Relaxed structures from a DFT study of interstitial Fe in GeAsSe (Pnna)

They can include metastable forms and reference structures, such as a clean host or a free molecule. Learned potentials proposed many of the starting structures, and made any amorphous part.

A periodic cell (As16FeGe16Se16, charge -1, atomic moments summing to 1.4 μB), relaxed in r2SCAN+rVV10:
49
Lattice="10.1717 0 0 0 10.1885 0 0 0 11.9088" pbc="T T T"
Se 2.171 1.617 1.342
Se 7.264 1.612 1.311
Se 0.37 8.618 1.28
Se 5.491 8.586 1.272
As 3.004 5.908 1.5
As 8.078 5.943 1.537
As 4.748 4.176 1.554
As 9.818 4.207 1.57
Ge 1.274 10.186 2.8
Ge 6.359 10.186 2.782
Ge 4.056 7.627 2.92
Ge 3.622 2.541 3.001
Ge 8.694 2.541 2.98
Ge 9.155 7.639 2.958
Ge 1.331 5.101 3.143
Ge 6.391 5.106 3.151
As 4.695 0.85 4.419
As 9.773 0.868 4.414
As 2.947 9.279 4.378
As 8.021 9.298 4.388
Se 7.31 3.529 4.65
Se 0.461 6.738 4.608
Se 5.471 6.719 4.614
Se 2.241 3.538 4.661
Se 8.081 6.804 6.966
Se 9.953 3.485 7.197
Se 2.852 6.653 7.215
As 0.428 9.367 7.426
As 2.215 0.922 7.504
Se 4.953 3.712 7.468
As 5.563 9.395 7.501
As 7.252 0.998 7.581
Fe 6.666 5.438 8.501
Ge 8.943 5.116 8.594
Ge 1.464 7.666 8.849
Ge 1.111 2.578 8.938
Ge 3.832 5.284 8.931
Ge 6.618 7.668 8.887
Ge 8.96 0.023 9.081
Ge 3.835 10.17 9.096
Ge 6.192 2.509 9.191
As 0.321 6.007 10.25
As 2.094 4.309 10.381
As 7.375 4.165 10.485
Se 2.887 8.575 10.541
Se 8.037 8.618 10.54
Se 9.921 1.556 10.598
As 5.503 5.892 10.605
Se 4.59 1.579 10.668

A periodic cell (As16FeGe16Se16, charge -3, atomic moments summing to 2.8 μB), relaxed in r2SCAN+rVV10:
49
Lattice="10.1717 0 0 0 10.1885 0 0 0 11.9088" pbc="T T T"
As 4.68 4.333 1.181
As 9.704 4.363 1.225
As 2.987 6.104 1.345
Se 0.353 8.707 1.312
Se 7.164 1.542 1.366
As 8.033 6.145 1.354
Se 5.525 8.694 1.432
Se 2.102 1.634 1.462
Ge 8.871 2.567 2.777
Ge 1.261 5.149 2.83
Ge 6.38 5.081 2.826
Ge 3.923 2.513 2.91
Ge 4.09 7.589 2.948
Ge 9.099 7.7 2.92
Ge 1.375 10.045 2.994
Ge 6.362 0.052 3.059
Fe 0.801 1.942 3.655
Se 7.364 3.582 4.369
Se 2.264 3.696 4.475
Se 5.427 6.441 4.514
Se 0.355 6.605 4.475
As 2.993 9.054 4.525
As 7.986 9.144 4.537
As 4.611 0.697 4.734
As 9.574 0.78 5.106
As 0.493 9.41 7.222
Se 9.876 3.596 7.34
As 5.597 9.357 7.29
As 2.251 0.952 7.422
Se 4.832 3.643 7.373
Se 8.02 6.635 7.366
Se 2.969 6.667 7.415
As 7.259 0.98 7.461
Ge 1.136 2.546 8.921
Ge 8.946 5.118 8.912
Ge 8.979 10.164 8.927
Ge 6.18 2.541 8.995
Ge 3.889 5.138 8.964
Ge 1.447 7.722 9.016
Ge 6.518 7.674 9.011
Ge 3.897 10.111 8.967
As 2.179 4.16 10.448
Se 4.696 1.528 10.542
Se 9.905 1.493 10.513
As 7.3 4.138 10.479
As 0.489 5.935 10.498
Se 8.214 8.596 10.521
As 5.582 5.89 10.629
Se 3.128 8.555 10.595
